Relaxed structures: Ag

In pure Ag, one Ag atom in 27 was replaced by In or Pb. All runs used one cell of 27 atoms, in which the atoms and the lattice relaxed.

In substituting for Ag in Ag (Fm-3m), 1 in 27, relaxed in SOGGA (VASP):
{"group": "Fm-3m", "cell": {"a": 12.138}, "sites": [["Ag", "24e", 0, 0, 0.3339], ["Ag", "32f", 0.1667, 0.1667, 0.3333], ["Ag", "48h", 0, 0.1677, 0.1677], ["In", "4a", 0, 0, 0]]}

In substituting for Ag in Ag (Fm-3m), 1 in 27, relaxed in r2SCAN+SOC (our DFT code):
{"group": "Fm-3m", "cell": {"a": 12.348}, "sites": [["Ag", "24e", 0, 0, 0.334], ["Ag", "32f", 0.1667, 0.1667, 0.3333], ["Ag", "48h", 0, 0.1677, 0.1677], ["In", "4a", 0, 0, 0]]}

Pb substituting for Ag in Ag (Fm-3m), 1 in 27, relaxed in SOGGA (VASP):
{"group": "Fm-3m", "cell": {"a": 12.186}, "sites": [["Ag", "24e", 0, 0, 0.3338], ["Ag", "32f", 0.1666, 0.1666, 0.3334], ["Ag", "48h", 0, 0.1693, 0.1693], ["Pb", "4a", 0, 0, 0]]}
